Relaxed structures: Ti4Ru3Cu

The Cu and Ru atoms of Ti4Ru3Cu were arranged in different patterns on the sites that they share. All patterns used one cell of 16 atoms with 8 of these sites, and the atoms and the lattice relaxed.

Ti4Ru3Cu (Pmmm), relaxed in PBEsol (Quantum ESPRESSO):
{"group": "Pmmm", "cell": {"a": 3.052, "b": 4.292, "c": 8.595}, "sites": [["Cu", "1h", 0.5, 0.5, 0.5], ["Ru", "1f", 0.5, 0.5, 0], ["Ru", "2s", 0.5, 0, 0.2517], ["Ti", "1a", 0, 0, 0], ["Ti", "1c", 0, 0, 0.5], ["Ti", "2r", 0, 0.5, 0.2491]]}

Ti4Ru3Cu (Fmmm), relaxed in PBEsol (Quantum ESPRESSO):
{"group": "Fmmm", "cell": {"a": 6.092, "b": 8.597, "c": 17.212}, "sites": [["Cu", "8i", 0, 0, 0.1241], ["Ru", "8c", 0, 0.25, 0.25], ["Ru", "8h", 0, 0.2474, 0], ["Ru", "8i", 0, 0, 0.375], ["Ti", "8d", 0.25, 0, 0.25], ["Ti", "8g", 0.2478, 0, 0.5], ["Ti", "16j", 0.25, 0.25, 0.1251]]}

Ti4Ru3Cu (C2/m), relaxed in PBEsol (Quantum ESPRESSO):
{"group": "C2/m", "cell": {"a": 8.613, "b": 6.076, "c": 9.614, "beta": 116.47}, "sites": [["Cu", "4i", 0.1958, 0.5, 0.6292], ["Ru", "4i", 0.061, 0, 0.8737], ["Ru", "4i", 0.0634, 0.5, 0.8737], ["Ru", "4i", 0.1884, 0, 0.624], ["Ti", "8j", 0.0605, 0.2512, 0.3755], ["Ti", "8j", 0.1867, 0.2512, 0.1241]]}
